Relaxed structures: KYHf2O6

In KYHf2O6, every Hf atom was replaced by Ti, Zr or Sn. Each began in the structure of KYHf2O6, and the atoms and the lattice relaxed within its symmetry.

KYHf2O6 (Amm2), unstable to distortion according to a learned potential, relaxed in LAK (VASP):
{"group": "Amm2", "cell": {"a": 8.226, "b": 5.74, "c": 5.879}, "sites": [["Hf", "4c", 0.2525, 0, 0.4995], ["K", "2b", 0.5, 0, 0.9967], ["O", "2a", 0, 0, 0.5373], ["O", "2b", 0.5, 0, 0.5059], ["O", "8f", 0.2181, 0.2377, 0.7745], ["Y", "2a", 0, 0, 0.9211]]}

KYTi2O6 (Amm2), unstable to distortion according to a learned potential, relaxed in r2SCAN (VASP):
{"group": "Amm2", "cell": {"a": 7.711, "b": 5.486, "c": 5.556}, "sites": [["K", "2b", 0.5, 0, 0.0012], ["O", "2a", 0, 0, 0.5358], ["O", "2b", 0.5, 0, 0.5093], ["O", "8f", 0.2221, 0.2473, 0.7686], ["Ti", "4c", 0.2525, 0, 0.492], ["Y", "2a", 0, 0, 0.9532]]}

KYTi2O6 (Amm2), unstable to distortion according to a learned potential, relaxed in LAK (VASP):
{"group": "Amm2", "cell": {"a": 7.784, "b": 5.519, "c": 5.584}, "sites": [["K", "2b", 0.5, 0, 0.0017], ["O", "2a", 0, 0, 0.5342], ["O", "2b", 0.5, 0, 0.5085], ["O", "8f", 0.2222, 0.2474, 0.7673], ["Ti", "4c", 0.2531, 0, 0.4945], ["Y", "2a", 0, 0, 0.9552]]}

KYZr2O6 (Amm2), unstable to distortion according to a learned potential, relaxed in r2SCAN (VASP):
{"group": "Amm2", "cell": {"a": 8.282, "b": 5.762, "c": 5.923}, "sites": [["K", "2b", 0.5, 0, 0.9934], ["O", "2a", 0, 0, 0.5377], ["O", "2b", 0.5, 0, 0.5071], ["O", "8f", 0.2157, 0.2345, 0.7779], ["Y", "2a", 0, 0, 0.9122], ["Zr", "4c", 0.2518, 0, 0.498]]}

KYZr2O6 (Amm2), unstable to distortion according to a learned potential, relaxed in PBEsol (VASP):
{"group": "Amm2", "cell": {"a": 8.256, "b": 5.734, "c": 5.9}, "sites": [["K", "2b", 0.5, 0, 0.9914], ["O", "2a", 0, 0, 0.5371], ["O", "2b", 0.5, 0, 0.5075], ["O", "8f", 0.2151, 0.2332, 0.7787], ["Y", "2a", 0, 0, 0.911], ["Zr", "4c", 0.2515, 0, 0.498]]}

KYZr2O6 (Amm2), unstable to distortion according to a learned potential, relaxed in LAK (VASP):
{"group": "Amm2", "cell": {"a": 8.333, "b": 5.8, "c": 5.973}, "sites": [["K", "2b", 0.5, 0, 0.9909], ["O", "2a", 0, 0, 0.5393], ["O", "2b", 0.5, 0, 0.5073], ["O", "8f", 0.2168, 0.2345, 0.7792], ["Y", "2a", 0, 0, 0.9109], ["Zr", "4c", 0.2524, 0, 0.4963]]}

KYSn2O6 (Amm2), unstable to distortion according to a learned potential, relaxed in PBEsol (VASP):
{"group": "Amm2", "cell": {"a": 8.111, "b": 5.668, "c": 5.774}, "sites": [["K", "2b", 0.5, 0, 0.0014], ["O", "2a", 0, 0, 0.5387], ["O", "2b", 0.5, 0, 0.504], ["O", "8f", 0.2115, 0.2408, 0.7679], ["Sn", "4c", 0.252, 0, 0.5029], ["Y", "2a", 0, 0, 0.9362]]}

KYSn2O6 (Amm2), unstable to distortion according to a learned potential, relaxed in LAK (VASP):
{"group": "Amm2", "cell": {"a": 8.119, "b": 5.693, "c": 5.78}, "sites": [["K", "2b", 0.5, 0, 0.0031], ["O", "2a", 0, 0, 0.5365], ["O", "2b", 0.5, 0, 0.5051], ["O", "8f", 0.2148, 0.2426, 0.7664], ["Sn", "4c", 0.2525, 0, 0.5031], ["Y", "2a", 0, 0, 0.9412]]}

KYTi2O6 (Amm2), held on the lattice of KYHf2O6, relaxed in r2SCAN (VASP):
{"group": "Amm2", "cell": {"a": 8.183, "b": 5.706, "c": 5.841}, "sites": [["K", "2b", 0.5, 0, 0.9884], ["O", "2a", 0, 0, 0.5442], ["O", "2b", 0.5, 0, 0.5008], ["O", "8f", 0.2231, 0.2475, 0.7876], ["Ti", "4c", 0.2547, 0, 0.4796], ["Y", "2a", 0, 0, 0.915]]}

KYTi2O6 (Amm2), held on the lattice of KYHf2O6, relaxed in PBEsol (VASP):
{"group": "Amm2", "cell": {"a": 8.174, "b": 5.688, "c": 5.833}, "sites": [["K", "2b", 0.5, 0, 0.9861], ["O", "2a", 0, 0, 0.5435], ["O", "2b", 0.5, 0, 0.5005], ["O", "8f", 0.2226, 0.2463, 0.7892], ["Ti", "4c", 0.2543, 0, 0.4795], ["Y", "2a", 0, 0, 0.9121]]}

KYTi2O6 (Amm2), held on the lattice of KYHf2O6, relaxed in LAK (VASP):
{"group": "Amm2", "cell": {"a": 8.227, "b": 5.74, "c": 5.879}, "sites": [["K", "2b", 0.5, 0, 0.9876], ["O", "2a", 0, 0, 0.5444], ["O", "2b", 0.5, 0, 0.5015], ["O", "8f", 0.2235, 0.2468, 0.7872], ["Ti", "4c", 0.255, 0, 0.4803], ["Y", "2a", 0, 0, 0.9151]]}
